Relaxed structures: ScWF6

One point defect at a time was put into ScWF6: W vacancy; Li interstitial; H interstitial. The perfect cell has 32 atoms. Its lattice was held, and the atoms relaxed.

A neutral W vacancy in ScWF6 (Fm-3m), 32-atom cell, relaxed in r2SCAN (VASP):
{"group": "Pm-3m", "cell": {"a": 8.119}, "sites": [["F", "6e", 0, 0, 0.2509], ["F", "6f", 0.2296, 0.5, 0.5], ["F", "12h", 0, 0.2375, 0.5], ["Sc", "1a", 0, 0, 0], ["Sc", "3c", 0, 0.5, 0.5], ["W", "3d", 0, 0, 0.5]]}

A neutral W vacancy in ScWF6 (Fm-3m), 32-atom cell, relaxed in PBEsol (Quantum ESPRESSO):
{"group": "Pm-3m", "cell": {"a": 8.071}, "sites": [["F", "6e", 0, 0, 0.2516], ["F", "6f", 0.2292, 0.5, 0.5], ["F", "12h", 0, 0.238, 0.5], ["Sc", "1a", 0, 0, 0], ["Sc", "3c", 0, 0.5, 0.5], ["W", "3d", 0, 0, 0.5]]}

A neutral Li interstitial in ScWF6 (Fm-3m), 32-atom cell, relaxed in r2SCAN (VASP):
{"group": "P-43m", "cell": {"a": 8.119}, "sites": [["F", "12i", 0.0021, 0.2387, 0.7613], ["F", "12i", 0.2503, 0.2503, 0.4995], ["Li", "1a", 0, 0, 0], ["Sc", "4e", 0.253, 0.253, 0.747], ["W", "4e", 0.2491, 0.2491, 0.2491]]}

A neutral Li interstitial in ScWF6 (Fm-3m), 32-atom cell, relaxed in PBEsol (Quantum ESPRESSO):
{"group": "P-43m", "cell": {"a": 8.071}, "sites": [["F", "12i", 0.0019, 0.2399, 0.7601], ["F", "12i", 0.2507, 0.2507, 0.4984], ["Li", "1a", 0, 0, 0], ["Sc", "4e", 0.2537, 0.2537, 0.7463], ["W", "4e", 0.2489, 0.2489, 0.2489]]}

A neutral H interstitial in ScWF6 (Fm-3m), 32-atom cell, relaxed in r2SCAN (VASP):
{"group": "P-43m", "cell": {"a": 8.119}, "sites": [["F", "12i", 0.0037, 0.264, 0.264], ["F", "12i", 0.2501, 0.2501, 0.5001], ["H", "1a", 0, 0, 0], ["Sc", "4e", 0.2462, 0.2462, 0.7538], ["W", "4e", 0.2516, 0.2516, 0.2516]]}

A neutral H interstitial in ScWF6 (Fm-3m), 32-atom cell, relaxed in PBEsol (Quantum ESPRESSO):
{"group": "P-43m", "cell": {"a": 8.071}, "sites": [["F", "12i", 0.0029, 0.2621, 0.2621], ["F", "12i", 0.2497, 0.2497, 0.4986], ["H", "1a", 0, 0, 0], ["Sc", "4e", 0.2473, 0.2473, 0.7527], ["W", "4e", 0.2504, 0.2504, 0.2504]]}
